Computed properties of BaCaZr2O6 (I-42m)

This crystal was built from BaSrZr2O6 (I-42m; itself made from BaZrO3 by substitution) by replacing Sr by Ca.

Method
PBE: plane-wave DFT (Quantum ESPRESSO), gave the structure
HSE06@PBE: hybrid DFT (GPAW), at the PBE geometry
MACE-MPA-0: machine-learned potential, relaxed for itself
PBEsol: plane-wave DFT (VASP), at the PBE geometry

Computing times, on virtual CPUs of a shared server
Method | k-points | One run
PBE (Quantum ESPRESSO) | 6×6×6 | 2.6 min on 6 CPUs
PBEsol (VASP) | 6×6×6 | not given
HSE06@PBE (GPAW) | 3×3×3 | not given
MACE-MPA-0 | n/a | under 1 s on 1 CPU
One run is the wall time to compute the 10-atom cell from scratch, at fixed geometry with those k-points, plus any analysis of its bands, orbitals and charges, which differs between methods.

A machine-learned potential finds that this structure, once disturbed, distorts and gains at least 7 meV per atom.

Properties
Band gap (eV): PBE gives 3.69, HSE06@PBE gives 5.51, PBEsol gives 3.60
Formation energy (eV/atom): PBE gives −3.250, MACE-MPA-0 gives −3.352
Volume per atom (Å³): PBE gives 14.22, MACE-MPA-0 gives 14.47
Harmonic-mean electron mass (m_e): PBEsol gives 0.985
Harmonic-mean hole mass (m_e): PBEsol gives 1.31

In PBE the gap is nearly direct; the valence edge is mainly O p; the conduction edge is mainly Zr d.

Stability
At 0 K, MACE-MPA-0 finds it unstable, with imaginary vibration at the zone centre (down to 111i cm⁻¹).

Structure
data_BaCaZr2O6
_symmetry_space_group_name_H-M 'I-42m'
_symmetry_Int_Tables_number 121
_cell_length_a 5.809
_cell_length_b 5.809
_cell_length_c 8.428
_cell_angle_alpha 90
_cell_angle_beta 90
_cell_angle_gamma 90
loop_
_atom_site_label
_atom_site_fract_x
_atom_site_fract_y
_atom_site_fract_z
O1 0 0.5 0
O2 0.3077 0.3077 0.2277
Ca1 0 0 0.5
Zr1 0 0.5 0.25
Ba1 0 0 0

Ca has 8 O at 2.49 to 2.90 Å.